Relaxed structures: MgPd4Ag4

In MgPd4Ag4, a fraction x of the Pd atoms was replaced by Ni. Every composition used one cell of 9 atoms with 4 of these sites, and the atoms and the lattice relaxed.

MgPd4Ag4 (I4/mmm), relaxed in BEEF-vdW (VASP):
{"group": "I4/mmm", "cell": {"a": 8.56, "c": 4.187}, "sites": [["Ag", "8h", 0.1676, 0.1676, 0.5], ["Mg", "2a", 0, 0, 0], ["Pd", "8i", 0, 0.3329, 0]]}

MgNiPd3Ag4 (Imm2), relaxed in PBEsol (VASP):
{"group": "Imm2", "cell": {"a": 3.963, "b": 8.279, "c": 8.325}, "sites": [["Ag", "4d", 0, 0.329, 0.6689], ["Ag", "4d", 0, 0.336, 0.3309], ["Mg", "2a", 0, 0, 0.001], ["Ni", "2a", 0, 0, 0.6537], ["Pd", "2a", 0, 0, 0.3384], ["Pd", "4d", 0, 0.3375, 0.0037]]}

MgNiPd3Ag4 (Imm2), relaxed in BEEF-vdW (VASP):
{"group": "Imm2", "cell": {"a": 4.101, "b": 8.5, "c": 8.557}, "sites": [["Ag", "4d", 0, 0.3289, 0.3311], ["Ag", "4d", 0, 0.3363, 0.6689], ["Mg", "2a", 0, 0, 0.9989], ["Ni", "2a", 0, 0, 0.3462], ["Pd", "2a", 0, 0, 0.6629], ["Pd", "4d", 0, 0.3364, 0.996]]}

MgNi2Pd2Ag4 (Immm), relaxed in PBEsol (VASP):
{"group": "Immm", "cell": {"a": 3.863, "b": 8.257, "c": 8.315}, "sites": [["Ag", "8l", 0, 0.334, 0.3294], ["Mg", "2a", 0, 0, 0], ["Ni", "4i", 0, 0, 0.3499], ["Pd", "4g", 0, 0.3402, 0]]}

MgNi2Pd2Ag4 (Immm), relaxed in BEEF-vdW (VASP):
{"group": "Immm", "cell": {"a": 3.99, "b": 8.473, "c": 8.557}, "sites": [["Ag", "8l", 0, 0.3342, 0.3294], ["Mg", "2a", 0, 0, 0], ["Ni", "4i", 0, 0, 0.351], ["Pd", "4g", 0, 0.3393, 0]]}

MgNi3PdAg4 (Imm2), spin-polarized, relaxed in PBEsol (VASP):
{"group": "Imm2", "cell": {"a": 3.819, "b": 8.213, "c": 8.192}, "sites": [["Ag", "4d", 0, 0.3256, 0.6655], ["Ag", "4d", 0, 0.3342, 0.3304], ["Mg", "2a", 0, 0, 0.0011], ["Ni", "2a", 0, 0, 0.6516], ["Ni", "4d", 0, 0.3524, 0.0049], ["Pd", "2a", 0, 0, 0.3457]]}

MgNi3PdAg4 (Imm2), spin-polarized, relaxed in BEEF-vdW (VASP):
{"group": "Imm2", "cell": {"a": 3.914, "b": 8.469, "c": 8.447}, "sites": [["Ag", "4d", 0, 0.3255, 0.665], ["Ag", "4d", 0, 0.3344, 0.3311], ["Mg", "2a", 0, 0, 0.0013], ["Ni", "2a", 0, 0, 0.6494], ["Ni", "4d", 0, 0.3542, 0.0063], ["Pd", "2a", 0, 0, 0.3447]]}

MgNi4Ag4 (I4/mmm), spin-polarized, relaxed in PBEsol (VASP):
{"group": "I4/mmm", "cell": {"a": 8.115, "c": 3.773}, "sites": [["Ag", "8h", 0.1692, 0.1692, 0.5], ["Mg", "2a", 0, 0, 0], ["Ni", "8i", 0, 0.3541, 0]]}

MgNi4Ag4 (I4/mmm), spin-polarized, relaxed in BEEF-vdW (VASP):
{"group": "I4/mmm", "cell": {"a": 8.371, "c": 3.857}, "sites": [["Ag", "8h", 0.1688, 0.1688, 0.5], ["Mg", "2a", 0, 0, 0], ["Ni", "8i", 0, 0.3556, 0]]}
